Relaxed structures: TiRuRhAl

In TiRuRhAl, a fraction x of the Rh atoms was replaced by Ir. Every composition used one cell of 12 atoms with 3 of these sites, and the atoms and the lattice relaxed.

TiRuRhAl (Imm2), relaxed in r2SCAN (our DFT code):
{"group": "Imm2", "cell": {"a": 4.276, "b": 4.277, "c": 6.047}, "sites": [["Al", "2a", 0, 0, 0.5], ["Rh", "2b", 0, 0.5, 0.25], ["Ru", "2b", 0, 0.5, 0.75], ["Ti", "2a", 0, 0, 0]]}

TiRuRhAl (Imm2), relaxed in PBEsol (our DFT code):
{"group": "Imm2", "cell": {"a": 4.258, "b": 4.26, "c": 6.021}, "sites": [["Al", "2a", 0, 0, 0.5], ["Rh", "2b", 0, 0.5, 0.25], ["Ru", "2b", 0, 0.5, 0.75], ["Ti", "2a", 0, 0, 0]]}

TiRuRhAl (Imm2), relaxed in BEEF-vdW (VASP):
{"group": "Imm2", "cell": {"a": 4.311, "b": 4.313, "c": 6.096}, "sites": [["Al", "2a", 0, 0, 0.5], ["Rh", "2b", 0, 0.5, 0.25], ["Ru", "2b", 0, 0.5, 0.75], ["Ti", "2a", 0, 0, 0]]}

TiRuRhAl (started in Imm2), relaxed in HSE06 (our DFT code):
{"group": "F-43m", "cell": {"a": 6.023}, "sites": [["Al", "4a", 0, 0, 0], ["Rh", "4d", 0.25, 0.25, 0.75], ["Ru", "4c", 0.25, 0.25, 0.25], ["Ti", "4b", 0, 0, 0.5]]}

Ti3Ru3IrRh2Al3 (Imm2), relaxed in PBEsol (our DFT code):
{"group": "Imm2", "cell": {"a": 4.261, "b": 12.787, "c": 6.026}, "sites": [["Al", "2a", 0, 0, 0.5011], ["Al", "4d", 0, 0.3332, 0.4995], ["Ir", "2b", 0, 0.5, 0.75], ["Rh", "4d", 0, 0.1669, 0.75], ["Ru", "2b", 0, 0.5, 0.2495], ["Ru", "4d", 0, 0.1665, 0.2503], ["Ti", "2a", 0, 0, 0.9996], ["Ti", "4d", 0, 0.3331, 0.0002]]}

Ti3Ru3IrRh2Al3 (Imm2), relaxed in BEEF-vdW (VASP):
{"group": "Imm2", "cell": {"a": 4.313, "b": 12.942, "c": 6.099}, "sites": [["Al", "2a", 0, 0, 0.4993], ["Al", "4d", 0, 0.3333, 0.5003], ["Ir", "2b", 0, 0.5, 0.25], ["Rh", "4d", 0, 0.1669, 0.25], ["Ru", "2b", 0, 0.5, 0.7506], ["Ru", "4d", 0, 0.1665, 0.7497], ["Ti", "2a", 0, 0, 0.0001], ["Ti", "4d", 0, 0.3332, 0]]}

Ti3Ru3IrRh2Al3 (Imm2), relaxed in HSE06 (our DFT code):
{"group": "Imm2", "cell": {"a": 4.262, "b": 12.788, "c": 6.027}, "sites": [["Al", "2a", 0, 0, 0.4991], ["Al", "4d", 0, 0.3332, 0.5005], ["Ir", "2b", 0, 0.5, 0.25], ["Rh", "4d", 0, 0.1669, 0.25], ["Ru", "2b", 0, 0.5, 0.7505], ["Ru", "4d", 0, 0.1665, 0.7497], ["Ti", "2a", 0, 0, 0.0002], ["Ti", "4d", 0, 0.3332, 0.9999]]}

Ti3Ru3Ir2RhAl3 (Imm2), relaxed in r2SCAN (our DFT code):
{"group": "Imm2", "cell": {"a": 4.282, "b": 12.848, "c": 6.056}, "sites": [["Al", "2a", 0, 0, 0.4994], ["Al", "4d", 0, 0.3333, 0.5003], ["Ir", "4d", 0, 0.1665, 0.75], ["Rh", "2b", 0, 0.5, 0.75], ["Ru", "2b", 0, 0.5, 0.2506], ["Ru", "4d", 0, 0.1667, 0.2497], ["Ti", "2a", 0, 0, 0.0004], ["Ti", "4d", 0, 0.3335, 0.9998]]}

Ti3Ru3Ir2RhAl3 (Imm2), relaxed in PBEsol (our DFT code):
{"group": "Imm2", "cell": {"a": 4.265, "b": 12.797, "c": 6.031}, "sites": [["Al", "2b", 0, 0.5, 0.501], ["Al", "4d", 0, 0.1665, 0.4995], ["Ir", "4d", 0, 0.3336, 0.25], ["Rh", "2a", 0, 0, 0.2501], ["Ru", "2a", 0, 0, 0.7495], ["Ru", "4d", 0, 0.3332, 0.7502], ["Ti", "2b", 0, 0.5, 0.9996], ["Ti", "4d", 0, 0.1664, 0.0002]]}

Ti3Ru3Ir2RhAl3 (Imm2), relaxed in HSE06 (our DFT code):
{"group": "Imm2", "cell": {"a": 4.266, "b": 12.798, "c": 6.032}, "sites": [["Al", "2b", 0, 0.5, 0.5009], ["Al", "4d", 0, 0.1665, 0.4995], ["Ir", "4d", 0, 0.3335, 0.25], ["Rh", "2a", 0, 0, 0.25], ["Ru", "2a", 0, 0, 0.7495], ["Ru", "4d", 0, 0.3332, 0.7502], ["Ti", "2b", 0, 0.5, 0.9998], ["Ti", "4d", 0, 0.1665, 0.0001]]}

TiRuIrAl (F-43m), relaxed in BEEF-vdW (VASP):
{"group": "F-43m", "cell": {"a": 6.105}, "sites": [["Al", "4b", 0, 0, 0.5], ["Ir", "4d", 0.25, 0.25, 0.75], ["Ru", "4c", 0.25, 0.25, 0.25], ["Ti", "4a", 0, 0, 0]]}
